Relaxed structures: Mg2LaZn2

Biaxial strain was applied to Mg2LaZn2 in the (110) plane. Positive strain is tensile. Indices refer to the conventional cell of the ordered crystal (I4/mmm). The atoms and the rest of the lattice relaxed, so that the only stress is the imposed one.

Mg2LaZn2 (I4/mmm), relaxed in LDA (VASP):
{"group": "I4/mmm", "cell": {"a": 4.264, "c": 11.83}, "sites": [["La", "2a", 0, 0, 0], ["Mg", "4d", 0, 0.5, 0.25], ["Zn", "4e", 0, 0, 0.3964]]}

Mg2LaZn2 (I4/mmm), relaxed in TM (VASP):
{"group": "I4/mmm", "cell": {"a": 4.306, "c": 11.999}, "sites": [["La", "2a", 0, 0, 0], ["Mg", "4d", 0, 0.5, 0.25], ["Zn", "4e", 0, 0, 0.3979]]}

Mg2LaZn2 (I4/mmm), relaxed in HSE06 (our DFT code):
{"group": "I4/mmm", "cell": {"a": 4.39, "c": 12.166}, "sites": [["La", "2a", 0, 0, 0], ["Mg", "4d", 0, 0.5, 0.25], ["Zn", "4e", 0, 0, 0.3958]]}

Mg2LaZn2 (I4/mmm), relaxed in HISS+SOC (our DFT code):
{"group": "I4/mmm", "cell": {"a": 4.392, "c": 12.155}, "sites": [["La", "2a", 0, 0, 0], ["Mg", "4d", 0, 0.5, 0.25], ["Zn", "4e", 0, 0, 0.3961]]}

Mg2LaZn2 (I4/mmm), relaxed in vdW-DF2 (SIESTA):
{"group": "I4/mmm", "cell": {"a": 4.422, "c": 12.16}, "sites": [["La", "2a", 0, 0, 0], ["Mg", "4d", 0, 0.5, 0.25], ["Zn", "4e", 0, 0, 0.3939]]}

Mg2LaZn2 (I4/mmm), -1% biaxial strain in the (110) plane, relaxed in r2SCAN (our DFT code):
{"group": "Fmmm", "cell": {"a": 6.12, "b": 6.23, "c": 11.902}, "sites": [["La", "4a", 0, 0, 0], ["Mg", "8f", 0.25, 0.25, 0.25], ["Zn", "8i", 0, 0, 0.3959]]}

Mg2LaZn2 (I4/mmm), -1% biaxial strain in the (110) plane, relaxed in PBEsol (our DFT code):
{"group": "Fmmm", "cell": {"a": 6.04, "b": 6.149, "c": 11.871}, "sites": [["La", "4a", 0, 0, 0], ["Mg", "8f", 0.25, 0.25, 0.25], ["Zn", "8i", 0, 0, 0.3964]]}

Mg2LaZn2 (I4/mmm), -1% biaxial strain in the (110) plane, relaxed in LDA (VASP):
{"group": "Fmmm", "cell": {"a": 5.969, "b": 6.085, "c": 11.713}, "sites": [["La", "4a", 0, 0, 0], ["Mg", "8f", 0.25, 0.25, 0.25], ["Zn", "8i", 0, 0, 0.3961]]}

Mg2LaZn2 (I4/mmm), -1% biaxial strain in the (110) plane, relaxed in r2SCAN+SOC (our DFT code):
{"group": "Fmmm", "cell": {"a": 6.122, "b": 6.231, "c": 11.888}, "sites": [["La", "4a", 0, 0, 0], ["Mg", "8f", 0.25, 0.25, 0.25], ["Zn", "8i", 0, 0, 0.3958]]}

Mg2LaZn2 (I4/mmm), -1% biaxial strain in the (110) plane, relaxed in HSE06 (our DFT code):
{"group": "Fmmm", "cell": {"a": 6.147, "b": 6.246, "c": 12.043}, "sites": [["La", "4a", 0, 0, 0], ["Mg", "8f", 0.25, 0.25, 0.25], ["Zn", "8i", 0, 0, 0.3955]]}

Mg2LaZn2 (I4/mmm), -1% biaxial strain in the (110) plane, relaxed in HISS+SOC (our DFT code):
{"group": "Fmmm", "cell": {"a": 6.149, "b": 6.246, "c": 12.034}, "sites": [["La", "4a", 0, 0, 0], ["Mg", "8f", 0.25, 0.25, 0.25], ["Zn", "8i", 0, 0, 0.3958]]}

Mg2LaZn2 (I4/mmm), -1% biaxial strain in the (110) plane, relaxed in vdW-DF2 (SIESTA):
{"group": "Fmmm", "cell": {"a": 6.19, "b": 6.299, "c": 12.043}, "sites": [["La", "4a", 0, 0, 0], ["Mg", "8f", 0.25, 0.25, 0.25], ["Zn", "8i", 0, 0, 0.3931]]}

Mg2LaZn2 (I4/mmm), -2% biaxial strain in the (110) plane, relaxed in r2SCAN (our DFT code):
{"group": "Fmmm", "cell": {"a": 6.058, "b": 6.279, "c": 11.782}, "sites": [["La", "4a", 0, 0, 0], ["Mg", "8f", 0.25, 0.25, 0.25], ["Zn", "8i", 0, 0, 0.3954]]}

Mg2LaZn2 (I4/mmm), -2% biaxial strain in the (110) plane, relaxed in PBEsol (our DFT code):
{"group": "Fmmm", "cell": {"a": 5.979, "b": 6.202, "c": 11.751}, "sites": [["La", "4a", 0, 0, 0], ["Mg", "8f", 0.25, 0.25, 0.25], ["Zn", "8i", 0, 0, 0.3959]]}

Mg2LaZn2 (I4/mmm), -2% biaxial strain in the (110) plane, relaxed in LDA (VASP):
{"group": "Fmmm", "cell": {"a": 5.909, "b": 6.145, "c": 11.595}, "sites": [["La", "4a", 0, 0, 0], ["Mg", "8f", 0.25, 0.25, 0.25], ["Zn", "8i", 0, 0, 0.3956]]}

Mg2LaZn2 (I4/mmm), -2% biaxial strain in the (110) plane, relaxed in r2SCAN+SOC (our DFT code):
{"group": "Fmmm", "cell": {"a": 6.06, "b": 6.281, "c": 11.768}, "sites": [["La", "4a", 0, 0, 0], ["Mg", "8f", 0.25, 0.25, 0.25], ["Zn", "8i", 0, 0, 0.3954]]}

Mg2LaZn2 (I4/mmm), -2% biaxial strain in the (110) plane, relaxed in TM (VASP):
{"group": "Fmmm", "cell": {"a": 5.969, "b": 6.181, "c": 11.761}, "sites": [["La", "4a", 0, 0, 0], ["Mg", "8f", 0.25, 0.25, 0.25], ["Zn", "8i", 0, 0, 0.3944]]}

Mg2LaZn2 (I4/mmm), -2% biaxial strain in the (110) plane, relaxed in HSE06 (our DFT code):
{"group": "Fmmm", "cell": {"a": 6.085, "b": 6.286, "c": 11.922}, "sites": [["La", "4a", 0, 0, 0], ["Mg", "8f", 0.25, 0.25, 0.25], ["Zn", "8i", 0, 0, 0.3952]]}

Mg2LaZn2 (I4/mmm), -2% biaxial strain in the (110) plane, relaxed in HISS+SOC (our DFT code):
{"group": "Fmmm", "cell": {"a": 6.087, "b": 6.283, "c": 11.912}, "sites": [["La", "4a", 0, 0, 0], ["Mg", "8f", 0.25, 0.25, 0.25], ["Zn", "8i", 0, 0, 0.3954]]}

Mg2LaZn2 (I4/mmm), -2% biaxial strain in the (110) plane, relaxed in vdW-DF2 (SIESTA):
{"group": "Fmmm", "cell": {"a": 6.128, "b": 6.363, "c": 11.921}, "sites": [["La", "4a", 0, 0, 0], ["Mg", "8f", 0.25, 0.25, 0.25], ["Zn", "8i", 0, 0, 0.3926]]}

Mg2LaZn2 (I4/mmm), -3% biaxial strain in the (110) plane, relaxed in r2SCAN (our DFT code):
{"group": "Fmmm", "cell": {"a": 5.996, "b": 6.334, "c": 11.662}, "sites": [["La", "4a", 0, 0, 0], ["Mg", "8f", 0.25, 0.25, 0.25], ["Zn", "8i", 0, 0, 0.3948]]}

Mg2LaZn2 (I4/mmm), -3% biaxial strain in the (110) plane, relaxed in PBEsol (our DFT code):
{"group": "Fmmm", "cell": {"a": 5.918, "b": 6.265, "c": 11.631}, "sites": [["La", "4a", 0, 0, 0], ["Mg", "8f", 0.25, 0.25, 0.25], ["Zn", "8i", 0, 0, 0.3953]]}

Mg2LaZn2 (I4/mmm), -3% biaxial strain in the (110) plane, relaxed in LDA (VASP):
{"group": "Fmmm", "cell": {"a": 5.849, "b": 6.212, "c": 11.476}, "sites": [["La", "4a", 0, 0, 0], ["Mg", "8f", 0.25, 0.25, 0.25], ["Zn", "8i", 0, 0, 0.3949]]}

Mg2LaZn2 (I4/mmm), -3% biaxial strain in the (110) plane, relaxed in r2SCAN+SOC (our DFT code):
{"group": "Fmmm", "cell": {"a": 5.998, "b": 6.337, "c": 11.648}, "sites": [["La", "4a", 0, 0, 0], ["Mg", "8f", 0.25, 0.25, 0.25], ["Zn", "8i", 0, 0, 0.3948]]}

Mg2LaZn2 (I4/mmm), -3% biaxial strain in the (110) plane, relaxed in TM (VASP):
{"group": "Fmmm", "cell": {"a": 5.909, "b": 6.236, "c": 11.641}, "sites": [["La", "4a", 0, 0, 0], ["Mg", "8f", 0.25, 0.25, 0.25], ["Zn", "8i", 0, 0, 0.3943]]}

Mg2LaZn2 (I4/mmm), -3% biaxial strain in the (110) plane, relaxed in HSE06 (our DFT code):
{"group": "Fmmm", "cell": {"a": 6.023, "b": 6.332, "c": 11.8}, "sites": [["La", "4a", 0, 0, 0], ["Mg", "8f", 0.25, 0.25, 0.25], ["Zn", "8i", 0, 0, 0.3948]]}

Mg2LaZn2 (I4/mmm), -3% biaxial strain in the (110) plane, relaxed in HISS+SOC (our DFT code):
{"group": "Fmmm", "cell": {"a": 6.025, "b": 6.327, "c": 11.79}, "sites": [["La", "4a", 0, 0, 0], ["Mg", "8f", 0.25, 0.25, 0.25], ["Zn", "8i", 0, 0, 0.395]]}

Mg2LaZn2 (I4/mmm), -3% biaxial strain in the (110) plane, relaxed in vdW-DF2 (SIESTA):
{"group": "Fmmm", "cell": {"a": 6.065, "b": 6.416, "c": 11.799}, "sites": [["La", "4a", 0, 0, 0], ["Mg", "8f", 0.25, 0.25, 0.25], ["Zn", "8i", 0, 0, 0.3924]]}

Mg2LaZn2 (I4/mmm), -3% biaxial strain in the (110) plane, other dimensions held, relaxed in r2SCAN (our DFT code):
{"group": "Fmmm", "cell": {"a": 5.996, "b": 6.182, "c": 11.662}, "sites": [["La", "4a", 0, 0, 0], ["Mg", "8f", 0.25, 0.25, 0.25], ["Zn", "8i", 0, 0, 0.3952]]}

Mg2LaZn2 (I4/mmm), -3% biaxial strain in the (110) plane, other dimensions held, relaxed in PBEsol (our DFT code):
{"group": "Fmmm", "cell": {"a": 5.918, "b": 6.101, "c": 11.631}, "sites": [["La", "4a", 0, 0, 0], ["Mg", "8f", 0.25, 0.25, 0.25], ["Zn", "8i", 0, 0, 0.3958]]}

Mg2LaZn2 (I4/mmm), -3% biaxial strain in the (110) plane, other dimensions held, relaxed in LDA (VASP):
{"group": "Fmmm", "cell": {"a": 5.849, "b": 6.03, "c": 11.476}, "sites": [["La", "4a", 0, 0, 0], ["Mg", "8f", 0.25, 0.25, 0.25], ["Zn", "8i", 0, 0, 0.3954]]}

Mg2LaZn2 (I4/mmm), -3% biaxial strain in the (110) plane, other dimensions held, relaxed in r2SCAN+SOC (our DFT code):
{"group": "Fmmm", "cell": {"a": 5.998, "b": 6.184, "c": 11.648}, "sites": [["La", "4a", 0, 0, 0], ["Mg", "8f", 0.25, 0.25, 0.25], ["Zn", "8i", 0, 0, 0.3952]]}

Mg2LaZn2 (I4/mmm), -3% biaxial strain in the (110) plane, other dimensions held, relaxed in TM (VASP):
{"group": "Fmmm", "cell": {"a": 5.909, "b": 6.091, "c": 11.641}, "sites": [["La", "4a", 0, 0, 0], ["Mg", "8f", 0.25, 0.25, 0.25], ["Zn", "8i", 0, 0, 0.3944]]}

Mg2LaZn2 (I4/mmm), -3% biaxial strain in the (110) plane, other dimensions held, relaxed in HSE06 (our DFT code):
{"group": "Fmmm", "cell": {"a": 6.023, "b": 6.209, "c": 11.8}, "sites": [["La", "4a", 0, 0, 0], ["Mg", "8f", 0.25, 0.25, 0.25], ["Zn", "8i", 0, 0, 0.395]]}

Mg2LaZn2 (I4/mmm), -3% biaxial strain in the (110) plane, other dimensions held, relaxed in HISS+SOC (our DFT code):
{"group": "Fmmm", "cell": {"a": 6.025, "b": 6.212, "c": 11.79}, "sites": [["La", "4a", 0, 0, 0], ["Mg", "8f", 0.25, 0.25, 0.25], ["Zn", "8i", 0, 0, 0.3952]]}

Mg2LaZn2 (I4/mmm), -3% biaxial strain in the (110) plane, other dimensions held, relaxed in vdW-DF2 (SIESTA):
{"group": "Fmmm", "cell": {"a": 6.065, "b": 6.253, "c": 11.799}, "sites": [["La", "4a", 0, 0, 0], ["Mg", "8f", 0.25, 0.25, 0.25], ["Zn", "8i", 0, 0, 0.3931]]}
